Orthorhombic In2Ga3TlSb6 from first principles

This crystal was modelled from In2Ga3AlSb6 (Pmm2; itself made from InGaSb2 by substitution) by replacing Al by Tl.

PBEsol: plane-wave DFT (VASP), gave the structure
PET-OMat-S: machine-learned potential, relaxed for itself

Computing times, on virtual CPUs of a shared server
Method | k-points | One run
PBEsol (VASP) | 7×2×5 | 2.4 min on 8 CPUs
r2SCAN (VASP) | 7×2×5 | 3.9 min on 8 CPUs
HSE06 (VASP) | 4×1×3 | 4.5 min on 16 CPUs
PET-OMat-S | n/a | under 1 s on 1 CPU
One run is the wall time to compute the 12-atom cell from scratch, at fixed geometry with those k-points, plus any analysis of its bands, orbitals and charges, which differs between methods.

{"space_group": "Pmm2 (No. 25)", "abc_angstrom": [4.475, 13.441, 6.353], "angles": [90, 90, 90], "sites": [["Tl", "1d", 0.5, 0.5, 0.5003], ["Ga", "2g", 0, 0.332, 0.9998], ["Ga", "1a", 0, 0, 0.0007], ["In", "2h", 0.5, 0.1656, 0.5001], ["Sb", "2g", 0, 0.1661, 0.2341], ["Sb", "2h", 0.5, 0.3309, 0.7686], ["Sb", "1c", 0.5, 0, 0.7686], ["Sb", "1b", 0, 0.5, 0.2251]]}

Tl has 4 Sb at 2.84 Å; In has 4 Sb at 2.80 Å; Ga has 4 Sb at 2.67 to 2.68 Å.

Formation energy (eV/atom): PBEsol gives −0.037, PET-OMat-S gives −0.070
Volume per atom (Å³): PBEsol gives 31.84, PET-OMat-S gives 33.61
Bulk modulus (GPa): PET-OMat-S gives 38

It has no band gap in PBEsol.

At 0 K, PET-OMat-S finds no imaginary vibration in a supercell of 48 atoms.